Crystal record: Ba4SnCl10 (I4/m)

This crystal was built from Ba4SnF10 (I4/m) by replacing F by Cl.

How was it computed?
We optimised the atoms and lattice with plane-wave HSE06 in VASP, keeping the symmetry. For comparison we relaxed it with r2SCAN (VASP), the machine-learned potential PET-MAD-S 1.6 and PBEsol (VASP).

Computing times, on virtual CPUs of a shared Intel Xeon server
Method | k-points | One run
HSE06 (VASP) | 2×2×2 | 5.9 min on 8 CPUs
PBEsol (VASP) | 4×4×4 | 3.4 min on 6 CPUs
r2SCAN (VASP) | 4×4×4 | 5.3 min on 16 CPUs
M06-SX (VASP) | 2×2×2 | 5.6 min on 8 CPUs
PET-MAD-S 1.6 | n/a | under 1 s on 1 CPU
One run is the wall time to compute the 15-atom cell from scratch, at fixed geometry with those k-points, plus any analysis of its bands, orbitals and charges, which differs between methods. Semilocal runs correct the energies, forces and stresses of HSE06 (VASP) for a coarse k-mesh, and a single run's time leaves them out.

The HSE06 k-mesh is coarse, which can put its gap about 0.05 eV off.

Where are the atoms?
data_Ba4SnCl10
_symmetry_space_group_name_H-M 'I4/m'
_symmetry_Int_Tables_number 87
_cell_length_a 11.469
_cell_length_b 11.469
_cell_length_c 7.257
_cell_angle_alpha 90
_cell_angle_beta 90
_cell_angle_gamma 90
loop_
_atom_site_label
_atom_site_fract_x
_atom_site_fract_y
_atom_site_fract_z
Cl1 0 0.5 0.25
Cl2 0.0975 0.1939 0.2419
Sn1 0 0 0
Ba1 0.2022 0.3995 0

Ba has 8 Cl at 3.15 to 3.18 Å; Sn has 8 Cl at 3.05 Å.

What does the calculation predict?
Band gap (eV): HSE06 gives 5.06, r2SCAN gives 4.43, PBEsol gives 3.97
Formation energy (eV/atom): HSE06 gives −2.397, r2SCAN gives −2.554, PET-MAD-S 1.6 gives −2.599, PBEsol gives −2.313
Volume per atom (Å³): HSE06 gives 31.82, r2SCAN gives 31.71, PET-MAD-S 1.6 gives 31.70, PBEsol gives 30.35
Bulk modulus (GPa): PET-MAD-S 1.6 gives 34
Harmonic-mean electron mass (m_e): HSE06 gives 1.843, PBEsol gives 1.678
Harmonic-mean hole mass (m_e): HSE06 gives 2.35, r2SCAN gives 2.41, PBEsol gives 2.17

In HSE06 the gap is indirect; the conduction edge is mainly Sn p.

What is known of its stability?
At 0 K, PET-MAD-S 1.6 finds it unstable, with imaginary vibration at the zone centre (down to 25i cm⁻¹).